Relaxed structures: VW

The amount of Ti in VW was varied, by putting it in place of one V atom in cells of 32, 16 and 8 atoms. In each cell the atoms and the lattice relaxed.

VW (Cmmm), relaxed in PBE (VASP):
{"group": "Cmmm", "cell": {"a": 3.101, "b": 4.453, "c": 4.298}, "sites": [["V", "2a", 0, 0, 0], ["W", "2c", 0, 0.5, 0.5]]}

Ti substituting for V in VW (Cmmm), 6.25% Ti, relaxed in PBE (VASP):
{"group": "Immm", "cell": {"a": 8.618, "b": 8.938, "c": 12.391}, "sites": [["Ti", "2a", 0, 0, 0], ["V", "2b", 0, 0.5, 0.5], ["V", "2c", 0, 0, 0.5], ["V", "2d", 0, 0.5, 0], ["V", "4i", 0, 0, 0.2496], ["V", "4j", 0, 0.5, 0.2502], ["V", "8l", 0, 0.2485, 0.3751], ["V", "8l", 0, 0.2531, 0.1264], ["W", "8k", 0.25, 0.25, 0.25], ["W", "8m", 0.2467, 0.5, 0.3738], ["W", "8m", 0.2495, 0, 0.3753], ["W", "8n", 0.25, 0.2504, 0.5]]}

Ti substituting for V in VW (Cmmm), 12.5% Ti, relaxed in PBE (VASP):
{"group": "Immm", "cell": {"a": 6.23, "b": 8.63, "c": 8.927}, "sites": [["Ti", "2a", 0, 0, 0], ["V", "2b", 0, 0.5, 0.5], ["V", "2c", 0, 0, 0.5], ["V", "2d", 0, 0.5, 0], ["V", "8m", 0.2458, 0.5, 0.2484], ["W", "8l", 0, 0.2493, 0.2496], ["W", "8n", 0.2481, 0.2471, 0.5]]}

Ti substituting for V in VW (Cmmm), 25% Ti, relaxed in PBE (VASP):
8
Lattice="-3.1159 0 -4.3433 3.1159 0 -4.3433 -3.1159 -4.4787 0" pbc="T T T"
V -1.558 -2.239 -4.343
V 0 0 -4.343
W -3.116 -2.239 -2.172
W 0 -2.239 -2.172
W -1.558 0 -2.172
W 1.558 0 -2.172
V -1.558 -2.239 0
Ti 0 0 0

Ti substituting for V in VW (Cmmm), 25% Ti, relaxed in PBEsol (Quantum ESPRESSO):
8
Lattice="-3.0823 0 -4.2851 3.0823 0 -4.2851 -3.0823 -4.4323 0" pbc="T T T"
V -1.541 -2.216 -4.285
V 0 0 -4.285
W -3.082 -2.216 -2.143
W 0 -2.216 -2.143
W -1.541 0 -2.143
W 1.541 0 -2.143
V -1.541 -2.216 0
Ti 0 0 0
